AgTl2GaF6 (P-3m1)

AgTl2GaF6 was built from LiTl2GaF6 (P-3m1) by replacing Li by Ag.

Our DFT code relaxed the cell in r2SCAN, with our DFT code's soft PAW datasets, plane waves to 500 eV, Gaussian smearing of 0.02 eV. That geometry also served for the hybrid HSE06 (our DFT code). A copy was also relaxed with PBEsol (our DFT code) and the machine-learned potential PET-MAD-S 1.6.

Computing times, on virtual CPUs of a shared Intel Xeon server
Method | k-points | One run
r2SCAN (our DFT code) | 5×5×5 | 42 s on 1 CPU
PBEsol (our DFT code) | 5×5×5 | 24 s on 1 CPU
MS2 (GPAW) | 5×5×5 | not given
TASK (VASP) | 5×5×5 | not given
HSE06 (our DFT code) | 3×3×3 | 60 s on 1 CPU
HISS (our DFT code) | 3×3×3 | 86 s on 1 CPU
HSE06+BSE (VASP) | 5×5×5 | not given
PET-MAD-S 1.6 | n/a | under 1 s on 1 CPU
One run is the wall time to compute the 10-atom cell from scratch, at fixed geometry with those k-points, plus any analysis of its bands, orbitals and charges, which differs between methods. The time of a method with +BSE in its name includes its semilocal bands and screening, but not the run whose gap it borrows.

Spin-orbit coupling is left out of the properties listed below, though the crystal holds Tl.

Trigonal, P-3m1 (No. 164), with a = 5.919 Å, c = 6.043 Å
Ag 1a (0, 0, 0)
F 6i (0.3018, 0.1509, 0.318)
Ga 1b (0, 0, 1/2)
Tl 2d (1/3, 2/3, 0.326)

Property | r2SCAN | HSE06 | PBEsol | PET-MAD-S 1.6
Band gap (eV) | 3.79 | 5.04 | 3.13 | n/a
Formation energy (eV/atom) | −2.176 | n/a | −1.923 | −2.204
Volume per atom (Å³) | 18.33 | n/a | 18.45 | 18.19
Mean static permittivity | 14.7 | n/a | 17.6 | n/a
Bulk modulus (GPa) | n/a | n/a | 14 | 19
Harmonic-mean electron mass (m_e) | 0.691 | n/a | 0.672 | n/a
Mean electronic permittivity | 2.78 | n/a | 2.94 | n/a
Shear modulus (GPa) | n/a | n/a | 7 | 7
Highest TO phonon at Γ (cm⁻¹) | 506 | n/a | 486 | 504

In r2SCAN the gap is nearly direct; the valence edge is mainly Ag d and F p. Excitons were added by the Bethe-Salpeter equation (HSE06+BSE, in VASP), on PBEsol bands moved rigidly to the gap of HSE06. In tests, such excitons' binding energies lay up to 35% above those of published calculations. The ions are held still. In a polar crystal their screening weakens the real binding, at times severalfold if it is well under 1 eV. The equation's k-mesh and limited bands can put its refractive index 5% off, or 10% near the absorption edge. HSE06's gap is often 1 to 3 eV too narrow in a wide-gap crystal, and about 1 eV in a thin film, which puts the excitons too low by as much, and an index up to 15% too high. In HSE06+BSE, the lowest direct exciton's binding energy is 2.09 eV and the mean refractive index at 589 nm is 1.83. The binding energy counts from the smallest direct gap, and that exciton is dark or weak.

At 0 K, r2SCAN finds no imaginary vibration at the zone centre.